Relaxed structures: SrTaO3

Superlattices of SrTaO3 and SrHfO3 were built with (001) interfaces. Each has n planes of Ta and then n of Hf, and n was varied. Each stands free: its atoms and lattice relaxed, so the two kinds of layer share one in-plane lattice. The two pure crystals are given unstrained, in the same structure.

Sr2HfTaO6 (P4/mmm), 1 + 1 superlattice, unstable to distortion according to a learned potential, relaxed in PBEsol (VASP):
{"group": "P4/mmm", "cell": {"a": 4.058, "c": 8.12}, "sites": [["Hf", "1a", 0, 0, 0], ["O", "2e", 0, 0.5, 0.5], ["O", "2f", 0, 0.5, 0], ["O", "2g", 0, 0, 0.2536], ["Sr", "2h", 0.5, 0.5, 0.2502], ["Ta", "1b", 0, 0, 0.5]]}

Sr2HfTaO6 (P4/mmm), 2 + 2 superlattice, unstable to distortion according to a learned potential, relaxed in PBEsol (VASP):
{"group": "P4/mmm", "cell": {"a": 4.058, "c": 16.244}, "sites": [["Hf", "2g", 0, 0, 0.1265], ["O", "1a", 0, 0, 0], ["O", "1b", 0, 0, 0.5], ["O", "2g", 0, 0, 0.2531], ["O", "4i", 0, 0.5, 0.127], ["O", "4i", 0, 0.5, 0.3769], ["Sr", "1c", 0.5, 0.5, 0], ["Sr", "1d", 0.5, 0.5, 0.5], ["Sr", "2h", 0.5, 0.5, 0.2517], ["Ta", "2g", 0, 0, 0.3772]]}
